Relaxed structures: Fe6PtPd

In Fe6PtPd, one Fe atom in 24 (site 2 of 2) was replaced by Cr or Ni. All runs used one cell of 32 atoms, in which the atoms and the lattice relaxed.

Fe6PtPd (P4/mmm), spin-polarized, relaxed in PBEsol:
{"group": "P4/mmm", "cell": {"a": 5.192, "c": 3.674}, "sites": [["Fe", "2f", 0, 0.5, 0], ["Fe", "4k", 0.2494, 0.2494, 0.5], ["Pd", "1a", 0, 0, 0], ["Pt", "1c", 0.5, 0.5, 0]]}

Cr substituting for Fe (site 2 of 2) in Fe6PtPd (P4/mmm), 1 in 24, spin-polarized, relaxed in PBEsol (doubtful):
{"group": "Fmm2", "cell": {"a": 7.337, "b": 14.692, "c": 14.648}, "sites": [["Cr", "4a", 0, 0, 0.3751], ["Fe", "4a", 0, 0, 0.1246], ["Fe", "4a", 0, 0, 0.6262], ["Fe", "4a", 0, 0, 0.8748], ["Fe", "8c", 0, 0.1241, 0.2519], ["Fe", "8c", 0, 0.1247, 0.7525], ["Fe", "8c", 0, 0.125, 0.9972], ["Fe", "8c", 0, 0.1251, 0.4988], ["Fe", "8c", 0, 0.2493, 0.8752], ["Fe", "8c", 0, 0.25, 0.1247], ["Fe", "16e", 0.2449, 0.1245, 0.3747], ["Fe", "16e", 0.2491, 0.125, 0.1251], ["Pd", "8b", 0.25, 0.25, 0.4995], ["Pd", "8d", 0.2494, 0, 0.2502], ["Pt", "8b", 0.25, 0.25, 0.2504], ["Pt", "8d", 0.2487, 0, 0.4996]]}

Ni substituting for Fe (site 2 of 2) in Fe6PtPd (P4/mmm), 1 in 24, spin-polarized, relaxed in PBEsol:
{"group": "Fmm2", "cell": {"a": 7.332, "b": 14.731, "c": 14.645}, "sites": [["Fe", "4a", 0, 0, 0.1287], ["Fe", "4a", 0, 0, 0.3748], ["Fe", "4a", 0, 0, 0.6222], ["Fe", "8c", 0, 0.1239, 0.7511], ["Fe", "8c", 0, 0.1245, 0.2532], ["Fe", "8c", 0, 0.1246, 0.9989], ["Fe", "8c", 0, 0.1248, 0.4967], ["Fe", "8c", 0, 0.248, 0.3752], ["Fe", "8c", 0, 0.2499, 0.6247], ["Fe", "16e", 0.2421, 0.1239, 0.8749], ["Fe", "16e", 0.2499, 0.1252, 0.1251], ["Ni", "4a", 0, 0, 0.8749], ["Pd", "8b", 0.25, 0.25, 0.4994], ["Pd", "8d", 0.2467, 0, 0.7506], ["Pt", "8b", 0.25, 0.25, 0.2506], ["Pt", "8d", 0.2467, 0, 0.9996]]}
